TbPr2MnB7 (Cmcm)

The starting structure is that of Tb3WB7 (Cmcm), with the Tb on one of its sites replaced by Pr, and W replaced by Mn.

Method
VASP relaxed the atoms and the lattice in PBE, with PBE PAW potentials (B, Mn_pv, Pr_3, Tb_3), a 520 eV cutoff, Gaussian smearing of 0.1 eV and 8×8×3 k-points along the computed cell's own vectors. The spins are collinear and spin–orbit coupling is left out, so no moment has an orbital part. An atom's moment is the part within a sphere round it, so the atoms' moments needn't add up to the cell's.

Computing times, on virtual CPUs of a shared Intel Xeon server
Method | k-points | Work | Runs | Total CPU time
PBE (VASP) | 8×8×3 | 1 cell of 22 atoms, relaxed | 5 | 2.9 h
A total includes any relaxation, mostly from another method's geometry, and further runs for band edges, spin states, other properties or references, whose cells and meshes can differ.

The 4f electrons of Pr are frozen in the core, as in Pr³⁺, so no computed moment includes theirs. By Hund's rules the free ion has 3.2 μB, from spin and orbit together, and a crystal's field can lower that. The 4f electrons of Tb are frozen in the core, as in Tb³⁺, so no computed moment includes theirs. By Hund's rules the free ion has 9 μB, from spin and orbit together, and a crystal's field can lower that. The PBE formation energy is against the pure elements, each relaxed by the same method, and has no fitted corrections. In a test on known compounds, such values lay typically 0.05 eV per atom from measured enthalpies, and over 0.18 in one case of ten. It doesn't show whether the crystal is stable against other compounds.

Structure
The crystal is orthorhombic, Cmcm (No. 63), with a = 3.525 Å, b = 16.488 Å, c = 9.436 Å. These and the sites are of the conventional cell, and the computed one has 22 atoms.

Element | Site | Position | Spin moment in PBE, without the 4f electrons of Pr and Tb (μB)
B | 8f | 0, 0.2719, 0.0328 | 0.00
B | 8f | 0, 0.3696, 0.1539 | 0.00
B | 8f | 0, 0.4737, 0.0996 | 0.00
B | 4c | 0, 0.5276, 1/4 | 0.00
Mn | 4c | 0, 0.0575, 3/4 | 0.00
Pr | 8f | 0, 0.1038, 0.0677 | 0.00
Tb | 4c | 0, 0.2344, 3/4 | 0.00

Results
Property | Method and value
Net spin moment of the 22-atom cell, without the 4f electrons of Pr and Tb | PBE gives 0.00 μB
Formation energy | PBE gives −0.414 eV/atom
Volume | PBE gives 12.46 Å³ per atom

In PBE the state given has no atom with a moment of 0.1 μB or more, and no gap or one of under 0.1 eV. Its spins started with sizes of 4 μB on Mn. The crystal was first relaxed from a start with parallel spins, and one other pattern of signs was then tried at that geometry. That ended with much the same moments as the first. An order that wasn't tried may lie lower. The relaxation kept the symmetry of the atoms and their starting spins. Any distortions of under 0.02 Å were then averaged out.